Relaxed structures: Zr2WTi2C5

In Zr2WTi2C5, one Zr atom in 8 (site 1 of 2) was replaced by Al, Hf or Ta. All runs used one cell of 40 atoms, in which the atoms and the lattice relaxed.

Al substituting for Zr (site 1 of 2) in Zr2WTi2C5 (R3m), 1 in 8, relaxed in r2SCAN:
{"group": "R3m", "cell": {"a": 6.313, "c": 38.789}, "sites": [["Al", "3a", 0, 0, 0.8018], ["C", "3a", 0, 0, 0.1], ["C", "3a", 0, 0, 0.2984], ["C", "3a", 0, 0, 0.505], ["C", "3a", 0, 0, 0.6945], ["C", "3a", 0, 0, 0.9014], ["C", "9b", 0.0007, 0.5003, 0.9016], ["C", "9b", 0.0068, 0.5034, 0.5045], ["C", "9b", 0.1668, 0.3335, 0.6318], ["C", "9b", 0.167, 0.334, 0.0281], ["C", "9b", 0.1688, 0.3375, 0.4337], ["Ti", "3a", 0, 0, 0.2028], ["Ti", "3a", 0, 0, 0.5997], ["Ti", "9b", 0.1668, 0.3336, 0.9329], ["Ti", "9b", 0.1683, 0.3366, 0.5361], ["W", "3a", 0, 0, 0.9965], ["W", "9b", 0.001, 0.5005, 0.9966], ["Zr", "3a", 0, 0, 0.3994], ["Zr", "9b", 0.0001, 0.5001, 0.803], ["Zr", "9b", 0.001, 0.5005, 0.3986]]}

Al substituting for Zr (site 1 of 2) in Zr2WTi2C5 (R3m), 1 in 8, relaxed in PBEsol:
{"group": "R3m", "cell": {"a": 6.266, "c": 38.516}, "sites": [["Al", "3a", 0, 0, 0.198], ["C", "3a", 0, 0, 0.0985], ["C", "3a", 0, 0, 0.3055], ["C", "3a", 0, 0, 0.4947], ["C", "3a", 0, 0, 0.7018], ["C", "3a", 0, 0, 0.8999], ["C", "9b", 0.0003, 0.5001, 0.7018], ["C", "9b", 0.0007, 0.5004, 0.3052], ["C", "9b", 0.0041, 0.5021, 0.8995], ["C", "9b", 0.1669, 0.3338, 0.4318], ["C", "9b", 0.17, 0.34, 0.8287], ["Ti", "3a", 0, 0, 0.4003], ["Ti", "3a", 0, 0, 0.7973], ["Ti", "9b", 0, 0.5, 0.4005], ["Ti", "9b", 0.0025, 0.5012, 0.7971], ["W", "3a", 0, 0, 0.0035], ["W", "9b", 0.1669, 0.3338, 0.3368], ["Zr", "3a", 0, 0, 0.6007], ["Zr", "9b", 0.1667, 0.3334, 0.5303], ["Zr", "9b", 0.1671, 0.3341, 0.9348]]}

Hf substituting for Zr (site 1 of 2) in Zr2WTi2C5 (R3m), 1 in 8, relaxed in r2SCAN:
{"group": "R3m", "cell": {"a": 6.341, "c": 38.83}, "sites": [["C", "3a", 0, 0, 0.0997], ["C", "3a", 0, 0, 0.2985], ["C", "3a", 0, 0, 0.5051], ["C", "3a", 0, 0, 0.6943], ["C", "3a", 0, 0, 0.9017], ["C", "9b", 0.0003, 0.5002, 0.9017], ["C", "9b", 0.0022, 0.5011, 0.5049], ["C", "9b", 0.1667, 0.3334, 0.6318], ["C", "9b", 0.1668, 0.3336, 0.0277], ["C", "9b", 0.1675, 0.335, 0.4333], ["Hf", "3a", 0, 0, 0.8028], ["Ti", "3a", 0, 0, 0.2034], ["Ti", "3a", 0, 0, 0.5998], ["Ti", "9b", 0.1667, 0.3334, 0.9331], ["Ti", "9b", 0.1668, 0.3337, 0.5367], ["W", "3a", 0, 0, 0.9964], ["W", "9b", 0.0003, 0.5001, 0.9964], ["Zr", "3a", 0, 0, 0.3983], ["Zr", "9b", 0, 0.5, 0.8029], ["Zr", "9b", 0.0001, 0.5, 0.398]]}

Hf substituting for Zr (site 1 of 2) in Zr2WTi2C5 (R3m), 1 in 8, relaxed in PBEsol:
{"group": "R3m", "cell": {"a": 6.294, "c": 38.541}, "sites": [["C", "3a", 0, 0, 0.0983], ["C", "3a", 0, 0, 0.3056], ["C", "3a", 0, 0, 0.4947], ["C", "3a", 0, 0, 0.7018], ["C", "3a", 0, 0, 0.9002], ["C", "9b", 0, 0.5, 0.7017], ["C", "9b", 0.0003, 0.5001, 0.3056], ["C", "9b", 0.0015, 0.5008, 0.8999], ["C", "9b", 0.1668, 0.3336, 0.4317], ["C", "9b", 0.1676, 0.3353, 0.8283], ["Hf", "3a", 0, 0, 0.1971], ["Ti", "3a", 0, 0, 0.4002], ["Ti", "3a", 0, 0, 0.7966], ["Ti", "9b", 0.0001, 0.5, 0.4003], ["Ti", "9b", 0.0003, 0.5001, 0.7965], ["W", "3a", 0, 0, 0.0037], ["W", "9b", 0.1668, 0.3336, 0.337], ["Zr", "3a", 0, 0, 0.6018], ["Zr", "9b", 0.1667, 0.3333, 0.5303], ["Zr", "9b", 0.1667, 0.3334, 0.9353]]}

Hf substituting for Zr (site 1 of 2) in Zr2WTi2C5 (R3m), 1 in 8, relaxed in HSE06:
{"group": "R3m", "cell": {"a": 6.308, "c": 38.658}, "sites": [["C", "3a", 0, 0, 0.0983], ["C", "3a", 0, 0, 0.3056], ["C", "3a", 0, 0, 0.4948], ["C", "3a", 0, 0, 0.7017], ["C", "3a", 0, 0, 0.9002], ["C", "9b", 0, 0.5, 0.7017], ["C", "9b", 0.0002, 0.5001, 0.3055], ["C", "9b", 0.0011, 0.5006, 0.9001], ["C", "9b", 0.1668, 0.3335, 0.4316], ["C", "9b", 0.1674, 0.3348, 0.8283], ["Hf", "3a", 0, 0, 0.1972], ["Ti", "3a", 0, 0, 0.4001], ["Ti", "3a", 0, 0, 0.7967], ["Ti", "9b", 0, 0.5, 0.4002], ["Ti", "9b", 0.0002, 0.5001, 0.7966], ["W", "3a", 0, 0, 0.0035], ["W", "9b", 0.1668, 0.3335, 0.3368], ["Zr", "3a", 0, 0, 0.6018], ["Zr", "9b", 0.1667, 0.3334, 0.5305], ["Zr", "9b", 0.1667, 0.3334, 0.9354]]}

Ta substituting for Zr (site 1 of 2) in Zr2WTi2C5 (R3m), 1 in 8, relaxed in r2SCAN:
{"group": "R3m", "cell": {"a": 6.328, "c": 38.719}, "sites": [["C", "3a", 0, 0, 0.0999], ["C", "3a", 0, 0, 0.2984], ["C", "3a", 0, 0, 0.5051], ["C", "3a", 0, 0, 0.6945], ["C", "3a", 0, 0, 0.9015], ["C", "9b", 0.001, 0.5005, 0.9014], ["C", "9b", 0.0085, 0.5043, 0.5041], ["C", "9b", 0.1667, 0.3335, 0.6319], ["C", "9b", 0.1672, 0.3345, 0.028], ["C", "9b", 0.1701, 0.3403, 0.4342], ["Ta", "3a", 0, 0, 0.8029], ["Ti", "3a", 0, 0, 0.203], ["Ti", "3a", 0, 0, 0.5996], ["Ti", "9b", 0.1669, 0.3339, 0.9329], ["Ti", "9b", 0.1671, 0.3343, 0.5364], ["W", "3a", 0, 0, 0.9966], ["W", "9b", 0.0013, 0.5006, 0.9967], ["Zr", "3a", 0, 0, 0.3988], ["Zr", "9b", 0.0001, 0.5001, 0.3981], ["Zr", "9b", 0.1667, 0.3334, 0.1362]]}

Ta substituting for Zr (site 1 of 2) in Zr2WTi2C5 (R3m), 1 in 8, relaxed in PBEsol:
{"group": "R3m", "cell": {"a": 6.283, "c": 38.431}, "sites": [["C", "3a", 0, 0, 0.0985], ["C", "3a", 0, 0, 0.3055], ["C", "3a", 0, 0, 0.4948], ["C", "3a", 0, 0, 0.7019], ["C", "3a", 0, 0, 0.9], ["C", "9b", 0.0001, 0.5001, 0.7017], ["C", "9b", 0.001, 0.5005, 0.3053], ["C", "9b", 0.0067, 0.5033, 0.8991], ["C", "9b", 0.1671, 0.3342, 0.432], ["C", "9b", 0.1706, 0.3412, 0.829], ["Ta", "3a", 0, 0, 0.197], ["Ti", "3a", 0, 0, 0.4005], ["Ti", "3a", 0, 0, 0.797], ["Ti", "9b", 0.0006, 0.5003, 0.4005], ["Ti", "9b", 0.0009, 0.5005, 0.7968], ["W", "3a", 0, 0, 0.0035], ["W", "9b", 0.1673, 0.3346, 0.3368], ["Zr", "3a", 0, 0, 0.6012], ["Zr", "9b", 0, 0.5, 0.197], ["Zr", "9b", 0.1667, 0.3335, 0.9353]]}

Ta substituting for Zr (site 1 of 2) in Zr2WTi2C5 (R3m), 1 in 8, relaxed in HSE06:
{"group": "R3m", "cell": {"a": 6.294, "c": 38.54}, "sites": [["C", "3a", 0, 0, 0.0985], ["C", "3a", 0, 0, 0.3054], ["C", "3a", 0, 0, 0.4948], ["C", "3a", 0, 0, 0.7018], ["C", "3a", 0, 0, 0.9001], ["C", "9b", 0.0001, 0.5, 0.7016], ["C", "9b", 0.0011, 0.5005, 0.3053], ["C", "9b", 0.0067, 0.5033, 0.8991], ["C", "9b", 0.1672, 0.3343, 0.4319], ["C", "9b", 0.1706, 0.3412, 0.8291], ["Ta", "3a", 0, 0, 0.1972], ["Ti", "3a", 0, 0, 0.4004], ["Ti", "3a", 0, 0, 0.7971], ["Ti", "9b", 0.0005, 0.5002, 0.4004], ["Ti", "9b", 0.0008, 0.5004, 0.7969], ["W", "3a", 0, 0, 0.0033], ["W", "9b", 0.1672, 0.3344, 0.3366], ["Zr", "3a", 0, 0, 0.6012], ["Zr", "9b", 0.1667, 0.3333, 0.5305], ["Zr", "9b", 0.1667, 0.3334, 0.9353]]}
